Relaxed structures: NbCo2

One point defect at a time was put into NbCo2: Co vacancy; Nb vacancy. The perfect cell has 24 atoms. Its lattice was held, and the atoms relaxed.

A neutral Co vacancy in NbCo2 (Fd-3m), 24-atom cell, relaxed in PBEsol (VASP):
{"group": "R-3m", "cell": {"a": 9.385, "c": 11.494}, "sites": [["Co", "9d", 0, 0.5, 0.5], ["Co", "18f", 0, 0.2504, 0], ["Co", "18h", 0.0824, 0.1647, 0.6618], ["Nb", "6c", 0, 0, 0.1253], ["Nb", "18h", 0.0003, 0.5002, 0.8749]]}

A neutral Nb vacancy in NbCo2 (Fd-3m), 24-atom cell, spin-polarized, relaxed in PBEsol (VASP):
{"group": "P-43m", "cell": {"a": 6.636}, "sites": [["Co", "4e", 0.3769, 0.3769, 0.6231], ["Co", "12i", 0.1284, 0.1284, 0.622], ["Nb", "3c", 0, 0.5, 0.5], ["Nb", "4e", 0.2233, 0.2233, 0.2233]]}
